Relaxed structures: TaC

One point defect at a time was put into TaC: C vacancy; Ta vacancy; H interstitial. The perfect cell has 36 atoms. Its lattice was held, and the atoms relaxed.

A neutral C vacancy in TaC (P-6m2), 36-atom cell, relaxed in LDA:
{"group": "R3m", "cell": {"a": 9.008, "c": 17.06}, "sites": [["C", "3a", 0, 0, 0.275], ["C", "3a", 0, 0, 0.4442], ["C", "3a", 0, 0, 0.6115], ["C", "3a", 0, 0, 0.7778], ["C", "3a", 0, 0, 0.9465], ["C", "18c", 0.001, 0.3308, 0.1111], ["C", "18c", 0.0011, 0.3343, 0.6111], ["Ta", "9b", 0.2186, 0.4372, 0.8633], ["Ta", "9b", 0.219, 0.438, 0.6929], ["Ta", "9b", 0.2205, 0.1102, 0.6944], ["Ta", "9b", 0.2208, 0.1104, 0.5268], ["Ta", "9b", 0.2213, 0.1106, 0.8614], ["Ta", "9b", 0.2222, 0.4444, 0.028]]}

A neutral Ta vacancy in TaC (P-6m2), 36-atom cell, relaxed in LDA:
{"group": "R3m", "cell": {"a": 9.008, "c": 17.06}, "sites": [["C", "9b", 0.0889, 0.5444, 0.4972], ["C", "9b", 0.0902, 0.5451, 0.6713], ["C", "9b", 0.1096, 0.2192, 0.6674], ["C", "9b", 0.1098, 0.2196, 0.502], ["C", "9b", 0.1105, 0.5552, 0.997], ["C", "9b", 0.1107, 0.5553, 0.8324], ["Ta", "3a", 0, 0, 0.0737], ["Ta", "3a", 0, 0, 0.2472], ["Ta", "3a", 0, 0, 0.4181], ["Ta", "3a", 0, 0, 0.5867], ["Ta", "3a", 0, 0, 0.7582], ["Ta", "18c", 0.0008, 0.3403, 0.5831], ["Ta", "18c", 0.0054, 0.336, 0.4165]]}

A neutral H interstitial in TaC (P-6m2), 36-atom cell, relaxed in LDA:
{"group": "R3m", "cell": {"a": 9.008, "c": 17.06}, "sites": [["C", "9b", 0.2212, 0.1106, 0.2215], ["C", "9b", 0.2213, 0.4426, 0.2199], ["C", "9b", 0.2214, 0.4429, 0.389], ["C", "9b", 0.2218, 0.1109, 0.3871], ["C", "9b", 0.222, 0.111, 0.0546], ["C", "9b", 0.2221, 0.1111, 0.8878], ["H", "3a", 0, 0, 0.638], ["Ta", "9b", 0.1054, 0.5527, 0.3044], ["Ta", "9b", 0.1071, 0.5536, 0.9709], ["Ta", "9b", 0.1103, 0.2206, 0.4706], ["Ta", "9b", 0.1105, 0.2209, 0.8048], ["Ta", "9b", 0.1105, 0.2209, 0.1379], ["Ta", "9b", 0.1105, 0.5553, 0.638]]}
